Crystal record: RhAu3C6N6 (P-31m)

RhAu3C6N6 was modelled from CoAg3C6N6 (P-31m) by replacing Ag by Au, then replacing Co by Rh. Relaxed with PBEsol (VASP) in place of PBEsol (Quantum ESPRESSO), this cell has proportions that differ by 5%, so its geometry is uncertain.

How was it computed?
PBEsol: plane-wave DFT (Quantum ESPRESSO), gave the structure
HSE06: hybrid DFT (VASP), at the PBEsol geometry
SevenNet-l3i5: machine-learned potential, relaxed for itself

Computing times, on virtual CPUs of a shared Intel Xeon server
Method | k-points | One run
PBEsol (Quantum ESPRESSO) | 4×4×3 | 2.2 min on 4 CPUs
r2SCAN (VASP) | 4×4×3 | not given
DD-r2SCANH (VASP) | 2×2×2 | not given
HSE06 (VASP) | 3×3×3 | not given
SevenNet-l3i5 | n/a | under 1 s on 1 CPU
PBEsol+DMFT (w2dynamics) | 6×6×6 | not given
One run is the wall time to compute the 16-atom cell from scratch, at fixed geometry with those k-points, plus any analysis of its bands, orbitals and charges, which differs between methods. One run of DD-r2SCANH (VASP) leaves out the run for its permittivity. Semilocal runs correct the energies, forces and stresses of HSE06 (VASP) for a coarse k-mesh, and a single run's time leaves them out. DMFT's k-points and times are for primitive cells, which can have fewer atoms, and one run covers its bands and all the iterations of its loop.

The formation energy's elemental references include diamond-cubic C. The HSE06 k-mesh is coarse, which can put its gap about 0.05 eV off.

What does the calculation predict?
Property | PBEsol | HSE06 | SevenNet-l3i5
Band gap (eV) | 3.30 | 4.50 | n/a
Formation energy (eV/atom) | 0.415 | n/a | 0.304
Volume per atom (Å³) | 19.99 | n/a | 17.83
Bulk modulus (GPa) | 36 | n/a | 32
Harmonic-mean electron mass (m_e) | 0.657 | 0.629 | n/a
Harmonic-mean hole mass (m_e) | 1.09 | 1.13 | n/a

In PBEsol the gap is indirect; the valence edge is mainly Au d and Au s; the conduction edge is mainly Au p and C p. In VASP, PBEsol gives a harmonic-mean hole mass of 1.25 m_e. Local-orbital LDA in the program GPAW disagrees on the harmonic-mean electron mass, giving 1.051 m_e. The hybrid DD-r2SCANH in the program VASP disagrees on the band gap, giving 5.70 eV. Dynamical mean-field theory (PBEsol+DMFT in w2dynamics; U = 4.5 eV and J = 0.67 eV on Rh d; a static U of 6 eV on N p) describes the paramagnet at 600 K. Such results depend on U and J, and a gap is typically 0.6 eV off. The paramagnet is an insulator, whose states are 0% Rh d just below the gap and 22% just above. It has a gap of about 3.2 eV and no large unscreened d moment.

What is known of its stability?
At 0 K, PBEsol in the program VASP finds no imaginary vibration at the zone centre. In PBEsol it is unstable against its elements.

Where are the atoms?
Trigonal, P-31m (No. 162), with a = 7.218 Å, c = 7.091 Å
C 6k (0, 0.2176, 0.329)
N 6k (0, 0.3334, 0.214)
Rh 1b (0, 0, 1/2)
Au 3f (0, 1/2, 0)

Rh has 6 C at 1.98 Å.